Computed properties of InSnSb (I4mm)

InSnSb was derived from InSnBi (I4mm) by replacing Bi by Sb.

Method
Structure relaxed by PBEsol in the program VASP. Also run on that structure: the hybrid HSE06 (VASP). Relaxed separately: the machine-learned potential PET-OMat-S and r2SCAN (VASP).

Computing times, on virtual CPUs of a shared Intel Xeon server
Method | k-points | One run
PBEsol (VASP) | 10×10×10 | 35 s on 1 CPU
r2SCAN (VASP) | 10×10×10 | 1.8 min on 1 CPU
SCAN+rVV10 (VASP) | 10×10×10 | 3.1 min on 1 CPU
HSE06 (VASP) | 10×10×10 | 11 min on 16 CPUs
RPA@r2SCAN (VASP) | n/a | 53 min on 16 CPUs
PET-OMat-S | n/a | under 1 s on 1 CPU
One run is the wall time to compute the 3-atom cell from scratch, at fixed geometry with those k-points, plus any analysis of its bands, orbitals and charges, which differs between methods. HSE06 (VASP) takes its exact exchange from every second k-point along each axis. The RPA's time for a cell covers about twenty starts of its program, on the primitive cell and several k-meshes, which count as one run.

A machine-learned potential finds that this structure, once disturbed, distorts and gains at least 32 meV per atom. The Fermi velocity is from interpolated bands, which at times puts it 10 to 20% too low. HSE06 tends to make a metal's bands too wide and its moments too large, so a GGA is often nearer to measurement. The density of states is a broadened average over interpolated bands, and can be 20% or more from the value at the Fermi level itself.

Properties
Property | Method and value
Formation energy (eV/atom) | PBEsol gives 0.041, PET-OMat-S gives 0.064, r2SCAN gives 0.156
Volume per atom (Å³) | PBEsol gives 26.22, PET-OMat-S gives 28.55, r2SCAN gives 28.02
Bulk modulus (GPa) | r2SCAN gives 28
Density of states at E_F (states/eV per atom) | PBEsol gives 0.54, HSE06 gives 0.45, r2SCAN gives 0.51
Shear modulus (GPa) | r2SCAN gives 9
Debye temperature from elasticity (K) | r2SCAN gives 128
Highest phonon at Γ (cm⁻¹) | PBEsol gives 87, PET-OMat-S gives 91, r2SCAN gives 92
Mean Fermi velocity (10⁵ m/s) | PBEsol gives 10.5, HSE06 gives 12.3, r2SCAN gives 10.0

It has no band gap in PBEsol, and the states at the Fermi level are mainly Sb p and Sn p. It has none in HSE06 either.

Stability
At 0 K, PBEsol finds it unstable against strain. In PBEsol it is unstable against its elements. The RPA's numerical error is about 5 meV per atom in a crystal with a clear gap and 15 in one without, or at times three times that, so it doesn't resolve smaller differences. In RPA@r2SCAN (VASP), at the PBEsol geometry and so with some strain energy, this crystal's formation energy from the elements is 0.096 eV/atom.

Structure
The crystal is tetragonal, I4mm (No. 107), with a = 3.649 Å, c = 11.814 Å. Its sites are In 2a (0, 0, 0.9920); Sn 2a (0, 0, 0.6679); Sb 2a (0, 0, 0.3241).